NbIr2Rh (Cmcm)

This crystal was built from NbIr2Co (Cmcm) by replacing Co by Rh.

How was it computed?
Structure relaxed by PBEsol in the program VASP. Relaxed separately: the machine-learned potential MACE-MPA-0.

Computing times, on virtual CPUs of a shared Intel Xeon server
Method | k-points | One run
PBEsol (VASP) | 8×8×9 | 2.2 min on 2 CPUs
r2SCAN (VASP) | 8×8×9 | 3.8 min on 8 CPUs
MACE-MPA-0 | n/a | under 1 s on 1 CPU
One run is the wall time to compute the 8-atom cell from scratch, at fixed geometry with those k-points, plus any analysis of its bands, orbitals and charges, which differs between methods.

The density of states is a broadened average over interpolated bands, and can be 20% or more from the value at the Fermi level itself.

Where are the atoms?
The crystal is orthorhombic (Cmcm). Its primitive cell in fractional coordinates:
a, b, c = 5.499, 5.499, 4.421 Å; α, β, γ = 90°, 90°, 119.9°
Rh 0.3357 0.6643 0.75
Rh 0.6643 0.3357 0.25
Nb 0.8339 0.1661 0.75
Nb 0.1661 0.8339 0.25
Ir 0.8276 0.6635 0.75
Ir 0.1724 0.3365 0.25
Ir 0.6635 0.8276 0.25
Ir 0.3365 0.1724 0.75

What is known of its stability?
At 0 K, MACE-MPA-0 finds no imaginary vibration in a supercell of 64 atoms.

What does the calculation predict?
Property | PBEsol | MACE-MPA-0
Formation energy (eV/atom) | −0.613 | −0.549
Volume per atom (Å³) | 14.49 | 14.99
Bulk modulus (GPa) | n/a | 328
Density of states at E_F (states/eV per atom) | 0.45 | n/a

It has no band gap in PBEsol, and the states at the Fermi level are mainly Ir d and Rh d.